Orthorhombic V2SSe3 from first principles

V2SSe3 was modelled from Mo2SSe3 (Pmm2; itself made from MoSe2 by substitution) by replacing Mo by V.

We optimised the atoms and lattice with plane-wave rVV10 in our DFT code, keeping the symmetry. We then ran rev-vdW-DF2 (VASP) and EV93 (VASP) on the result. For comparison we relaxed it with r2SCAN+D3(BJ) (VASP).

Computing times, on virtual CPUs of a shared AMD EPYC server
Method | k-points | One run
rVV10 (our DFT code) | 10×3×6 | 1.7 min on 2 CPUs
rev-vdW-DF2 (VASP) | 10×3×6 | not given
EV93 (VASP) | 10×3×6 | not given
r2SCAN+D3(BJ) (VASP) | 10×3×6 | not given
HISS (our DFT code) | 6×2×3 | 6.2 min on 4 CPUs
HSE06+D3(BJ) (our DFT code) | 10×3×6 | 2.6 min on 16 CPUs
PBEsol+DMFT (w2dynamics) | 10×6×4 | not given
One run is the wall time to compute the 12-atom cell from scratch, at fixed geometry with those k-points, plus any analysis of its bands, orbitals and charges, which differs between methods. DMFT's k-points and times are for primitive cells, which can have fewer atoms, and one run covers its bands and all the iterations of its loop.

The formation energy's elemental references include the S8 molecule. EV93 is Engel and Vosko's GGA, whose exchange was fitted to atoms' potentials and not to energies. The density of states is a broadened average over interpolated bands, and can be 20% or more from the value at the Fermi level itself. Bulk V2SSe3 was computed with parallel spins. At its relaxed geometry under rVV10, the lower of two antiparallel starts ends within 15 meV per magnetic atom, so the true order is left open. The geometry comes from the rVV10 functional, which tends to make lattice constants too large, by up to about 3%.

data_V2SSe3
_symmetry_space_group_name_H-M 'Pmm2'
_symmetry_Int_Tables_number 25
_cell_length_a 3.335
_cell_length_b 12.625
_cell_length_c 5.777
_cell_angle_alpha 90
_cell_angle_beta 90
_cell_angle_gamma 90
loop_
_atom_site_label
_atom_site_fract_x
_atom_site_fract_y
_atom_site_fract_z
S1 0 0.1174 0.1671
Se1 0.5 0.3717 0.3329
Se2 0.5 0.1264 0.6663
Se3 0 0.3721 0.8336
V1 0.5 0 0.3239
V2 0 0.5 0.1669
V3 0 0 0.8431
V4 0.5 0.5 0.6661

Formation energy (eV/atom): rVV10 gives −0.725, r2SCAN+D3(BJ) gives −0.898
Spin moment per atom (μB): rVV10 gives 0.30, r2SCAN+D3(BJ) gives 0.33, rev-vdW-DF2 gives 0.30, EV93 gives 0.33
Volume per atom (Å³): rVV10 gives 20.27, r2SCAN+D3(BJ) gives 19.67
Density of states within 0.4 eV of E_F (states/eV per atom): rVV10 gives 0.42, rev-vdW-DF2 gives 0.46, EV93 gives 0.30

It has no band gap in rVV10, and the states at the Fermi level are mainly V d. Dynamical mean-field theory (PBEsol+DMFT in w2dynamics; U = 4.9 eV and J = 0.64 eV on V d; a static U of 3 eV on S p and 3 eV on Se p) describes the paramagnet at 600 K. Such results depend on U and J, and some true Mott insulators stay metals. The paramagnet is a metal whose quasiparticles are damped, so its mass enhancement is rough. It has a mass enhancement of 1.7 and no large unscreened d moment.